Trigonal BaAu4P2 from first principles

This crystal was built from BaAu4As2 (R-3m; itself made from SrCu4As2 by substitution) by replacing As by P.

Method
The geometry is from PBE (VASP, 450 eV cutoff) under symmetry constraints. Values from the machine-learned potential MACE-MPA-0 follow a separate relaxation.

Computing times, on virtual CPUs of a shared server
Method | k-points | One run
PBE (VASP) | 9×9×9 | 2.8 min on 1 CPU
MACE-MPA-0 | n/a | under 1 s on 1 CPU
One run is the wall time to compute the 7-atom cell from scratch, at fixed geometry with those k-points, plus any analysis of its bands, orbitals and charges, which differs between methods.

A machine-learned potential finds that this structure, once disturbed, distorts and gains at least 114 meV per atom. The density of states is a broadened average over interpolated bands, and can be 20% or more from the value at the Fermi level itself. The formation energy's elemental references include orthorhombic P.

Structure
data_BaAu4P2
_symmetry_space_group_name_H-M 'R-3m'
_symmetry_Int_Tables_number 166
_cell_length_a 4.51
_cell_length_b 4.51
_cell_length_c 25.62
_cell_angle_alpha 90
_cell_angle_beta 90
_cell_angle_gamma 120
loop_
_atom_site_label
_atom_site_fract_x
_atom_site_fract_y
_atom_site_fract_z
P1 0 0 0.2479
Ba1 0 0 0
Au1 0 0 0.4243
Au2 0 0 0.1493

Stability
At 0 K, MACE-MPA-0 finds it unstable, with imaginary vibration at the zone centre (down to 38i cm⁻¹).

Properties
Formation energy (eV/atom): PBE gives −0.278, MACE-MPA-0 gives −0.233
Volume per atom (Å³): PBE gives 21.49, MACE-MPA-0 gives 21.55
Bulk modulus (GPa): MACE-MPA-0 gives 70
Density of states at E_F (states/eV per atom): PBE gives 0.23

It has no band gap in PBE, and the states at the Fermi level are mainly Au d and P p.